Relaxed structures: SrZn2GaGe

In SrZn2GaGe, a fraction x of the Ga atoms was replaced by Al. Every composition used one cell of 10 atoms with 2 of these sites, and the atoms and the lattice relaxed.

SrZn2GaGe (Fmm2), relaxed in vdW-DF3-opt2 (Quantum ESPRESSO):
{"group": "Fmm2", "cell": {"a": 6.05, "b": 6.052, "c": 10.844}, "sites": [["Ga", "4a", 0, 0, 0.3803], ["Ge", "4a", 0, 0, 0.6142], ["Sr", "4a", 0, 0, 0.0005], ["Zn", "8b", 0.25, 0.25, 0.2508]]}

SrZn2GaGe (Fmm2), relaxed in PBEsol+D3(BJ) (GPAW):
{"group": "Fmm2", "cell": {"a": 5.932, "b": 5.935, "c": 10.682}, "sites": [["Ga", "4a", 0, 0, 0.381], ["Ge", "4a", 0, 0, 0.6149], ["Sr", "4a", 0, 0, 0.0004], ["Zn", "8b", 0.25, 0.25, 0.2502]]}

SrZn2GaGe (started in Fmm2), relaxed in HSE06 (our DFT code):
{"group": "I4mm", "cell": {"a": 4.321, "c": 10.97}, "sites": [["Ga", "2a", 0, 0, 0.382], ["Ge", "2a", 0, 0, 0.6136], ["Sr", "2a", 0, 0, 0.0009], ["Zn", "4b", 0, 0.5, 0.25]]}

SrZn2GaGe (started in Fmm2), relaxed in HSEsol (our DFT code):
{"group": "I4mm", "cell": {"a": 4.262, "c": 10.83}, "sites": [["Ga", "2a", 0, 0, 0.3818], ["Ge", "2a", 0, 0, 0.6138], ["Sr", "2a", 0, 0, 0.0009], ["Zn", "4b", 0, 0.5, 0.25]]}

Sr2Zn4AlGaGe2 (Amm2), relaxed in vdW-DF3-opt2 (Quantum ESPRESSO):
{"group": "Amm2", "cell": {"a": 6.068, "b": 6.07, "c": 10.856}, "sites": [["Al", "2a", 0, 0, 0.379], ["Ga", "2b", 0.5, 0, 0.8812], ["Ge", "2a", 0, 0, 0.6123], ["Ge", "2b", 0.5, 0, 0.115], ["Sr", "2a", 0, 0, 0.0023], ["Sr", "2b", 0.5, 0, 0.5013], ["Zn", "8f", 0.2502, 0.2473, 0.7505]]}

Sr2Zn4AlGaGe2 (Amm2), relaxed in PBEsol+D3(BJ) (GPAW):
{"group": "Amm2", "cell": {"a": 5.945, "b": 5.952, "c": 10.704}, "sites": [["Al", "2a", 0, 0, 0.3798], ["Ga", "2b", 0.5, 0, 0.8821], ["Ge", "2a", 0, 0, 0.6137], ["Ge", "2b", 0.5, 0, 0.1158], ["Sr", "2a", 0, 0, 0.0019], ["Sr", "2b", 0.5, 0, 0.501], ["Zn", "8f", 0.2507, 0.2474, 0.7497]]}

Sr2Zn4AlGaGe2 (Amm2), relaxed in HSE06 (our DFT code):
{"group": "Amm2", "cell": {"a": 6.123, "b": 6.127, "c": 10.999}, "sites": [["Al", "2a", 0, 0, 0.3817], ["Ga", "2b", 0.5, 0, 0.8824], ["Ge", "2a", 0, 0, 0.613], ["Ge", "2b", 0.5, 0, 0.1138], ["Sr", "2a", 0, 0, 0.0023], ["Sr", "2b", 0.5, 0, 0.5017], ["Zn", "8f", 0.2507, 0.2484, 0.7496]]}

Sr2Zn4AlGaGe2 (Amm2), relaxed in HSEsol (our DFT code):
{"group": "Amm2", "cell": {"a": 6.041, "b": 6.045, "c": 10.869}, "sites": [["Al", "2a", 0, 0, 0.3812], ["Ga", "2b", 0.5, 0, 0.8827], ["Ge", "2a", 0, 0, 0.6134], ["Ge", "2b", 0.5, 0, 0.1142], ["Sr", "2a", 0, 0, 0.0025], ["Sr", "2b", 0.5, 0, 0.5015], ["Zn", "8f", 0.2515, 0.2476, 0.7494]]}

SrZn2AlGe (Fmm2), relaxed in r2SCAN (our DFT code):
{"group": "Fmm2", "cell": {"a": 6.101, "b": 6.106, "c": 10.922}, "sites": [["Al", "4a", 0, 0, 0.3801], ["Ge", "4a", 0, 0, 0.6138], ["Sr", "4a", 0, 0, 0.0033], ["Zn", "8b", 0.25, 0.25, 0.2497]]}

SrZn2AlGe (Fmm2), relaxed in PBEsol (our DFT code) (doubtful: it relaxed to a cell whose proportions differ from the given one's by over 8%):
{"group": "Fmm2", "cell": {"a": 6.039, "b": 6.045, "c": 10.862}, "sites": [["Al", "4a", 0, 0, 0.3805], ["Ge", "4a", 0, 0, 0.6143], ["Sr", "4a", 0, 0, 0.0031], ["Zn", "8b", 0.25, 0.25, 0.2493]]}

SrZn2AlGe (Fmm2), relaxed in vdW-DF3-opt2 (Quantum ESPRESSO):
{"group": "Fmm2", "cell": {"a": 6.084, "b": 6.089, "c": 10.86}, "sites": [["Al", "4a", 0, 0, 0.3799], ["Ge", "4a", 0, 0, 0.6133], ["Sr", "4a", 0, 0, 0.003], ["Zn", "8b", 0.25, 0.25, 0.2502]]}

SrZn2AlGe (Fmm2), relaxed in HSE06 (our DFT code):
{"group": "Fmm2", "cell": {"a": 6.131, "b": 6.139, "c": 11.024}, "sites": [["Al", "4a", 0, 0, 0.3822], ["Ge", "4a", 0, 0, 0.6132], ["Sr", "4a", 0, 0, 0.003], ["Zn", "8b", 0.25, 0.25, 0.2491]]}

SrZn2AlGe (Fmm2), relaxed in HSEsol (our DFT code):
{"group": "Fmm2", "cell": {"a": 6.052, "b": 6.056, "c": 10.913}, "sites": [["Al", "4a", 0, 0, 0.3821], ["Ge", "4a", 0, 0, 0.6139], ["Sr", "4a", 0, 0, 0.0032], ["Zn", "8b", 0.25, 0.25, 0.2487]]}
